Relaxed structures: GdInO3

In GdInO3, one In atom in 6 was replaced by Ge or Cd. All runs used one cell of 30 atoms, in which the atoms and the lattice relaxed.

Ge substituting for In in GdInO3 (P63cm), 1 in 6, spin-polarized, relaxed in PBEsol:
30
Lattice="6.3038 0 0.0337 -3.1519 5.4558 -0.0169 0.0655 0 12.2403" pbc="T T T"
Gd 6.278 0 0.039
Gd -0.036 3.649 0.447
Gd 3.116 1.806 0.464
O 2.155 3.76 1.237
O 5.307 1.695 1.254
O 1.883 0 1.38
O 3.048 1.627 3.048
O -0.104 3.829 3.031
Ge 2.12 0 3.295
In 5.259 1.816 3.33
In 2.107 3.64 3.313
O 0.249 0 3.592
O 2.354 0 5.175
O -1.066 1.948 5.356
O 2.086 3.508 5.373
Gd 0.076 0 6.067
Gd 3.22 1.823 6.538
Gd 0.068 3.633 6.521
O 4.412 0 7.309
O 1.037 1.662 7.295
O -2.115 3.794 7.278
O 3.209 1.825 9.092
O 0.057 3.631 9.075
In 4.25 0 9.433
In 1.106 1.815 9.423
In -2.046 3.641 9.406
O 6.345 0 9.831
O 4.061 0 11.542
O 1.186 1.95 11.528
O 4.338 3.505 11.545

Cd substituting for In in GdInO3 (P63cm), 1 in 6, spin-polarized, relaxed in PBEsol:
30
Lattice="6.3396 0 -0.009 -3.1698 5.4949 0.0045 -0.0174 0 12.2819" pbc="T T T"
Gd 3.18 1.838 0.441
Gd 0.011 3.657 0.446
O 1.949 0 1.164
O -0.962 1.671 1.185
O 2.208 3.823 1.181
O 3.2 1.89 2.921
O 0.03 3.605 2.926
Cd 2.106 0 3.309
In -1.06 1.833 3.31
In 2.11 3.662 3.306
O 6.26 0 3.715
O 2.272 0 5.438
O 5.176 1.996 5.4
O 2.006 3.499 5.405
Gd 6.321 0 6.106
Gd 3.155 1.834 6.561
Gd -0.015 3.661 6.565
O 4.378 0 7.346
O 4.124 3.81 7.35
O 0.955 1.685 7.354
O 3.158 1.833 9.107
O -0.012 3.662 9.111
In 4.209 0 9.444
In 1.045 1.832 9.451
In -2.125 3.663 9.456
O 6.324 0 9.812
O 4.041 0 11.523
O 1.137 1.98 11.527
O -2.033 3.514 11.532
Gd -0.015 0 12.267
